Computed properties of LaAu2ZnGa2 (P-3m1)

The starting structure is a calculated one from the Alexandria database (agm004753536).

r2SCAN: meta-GGA DFT (our DFT code), gave the structure
PBEsol: plane-wave DFT (our DFT code), relaxed for itself

Computing times, on virtual CPUs of a shared Intel Xeon server
Method | k-points | One run
r2SCAN (our DFT code) | 9×9×5 | 69 s on 1 CPU
PBEsol (our DFT code) | 9×9×5 | 54 s on 1 CPU
r2SCAN+D3(BJ) (our DFT code) | 9×9×5 | 48 s on 1 CPU
OFR2 (VASP) | 9×9×5 | not given
HSE06 (our DFT code) | 7×7×4 | 47 s on 4 CPUs
One run is the wall time to compute the 6-atom cell from scratch, at fixed geometry with those k-points, plus any analysis of its bands, orbitals and charges, which differs between methods.

The plasma energy is the unscreened one, from the bands' slopes on the Fermi surface, which was sampled on a fine grid of its own, and not on the k-mesh. It is not the plasmon's energy, which is shifted by transitions between bands. Among metals that have been measured, Drude fits to optical data mostly come within 10% of such values for simple and noble metals. They are up to about 40% lower for transition metals and their compounds, and lower still for strongly correlated ones. The mean over directions is a root mean square. Spin-orbit coupling can matter with Au: in tests on metals with 5d elements, it lowered the plasma energy by 5% typically and 17% at most. The resistivity is only the part that phonons cause in a perfect, ordered crystal, by the Boltzmann equation with harmonic phonons and no thermal expansion. In tests, half of 74 compounds measured 1.1 to 2 times r2SCAN's value, or 1.2 to 2.1 times PBEsol's, in part from their defects. A quarter measured more, carbides often several times as much, and a few about a third less than was computed. Spin-orbit coupling is left out, and can matter with Au: in tests with Ta, W, Re, Ir and Pt, leaving it out put the resistivity 4 to 36% low. The mean over directions is the inverse of the mean conductivity, and is near a polycrystal's value.

{"space_group": "P-3m1 (No. 164)", "abc_angstrom": [4.398, 4.398, 7.171], "angles": [90, 90, 120], "sites": [["Zn", "1b", 0, 0, 0.5], ["Ga", "2d", 0.6667, 0.3333, 0.2775], ["La", "1a", 0, 0, 0], ["Au", "2d", 0.3333, 0.6667, 0.3269]]}

Property | Method and value
Formation energy (eV/atom) | r2SCAN gives −0.572, PBEsol gives −0.544
Volume per atom (Å³) | r2SCAN gives 20.02, PBEsol gives 19.46
Resistivity from phonons at 300 K (mean over directions), in μΩ cm | r2SCAN gives 37.9, PBEsol gives 35.0
Drude plasma energy (mean over directions), in eV | r2SCAN gives 5.05, PBEsol gives 4.97

It has no band gap in r2SCAN. It has none in HSE06 either. TM in the program VASP has no result, as its relaxation didn't settle in 14 steps.

At 0 K, r2SCAN finds no imaginary vibration in a supercell of 192 atoms, though the machine-learned potential SevenNet-0 finds it unstable against strain.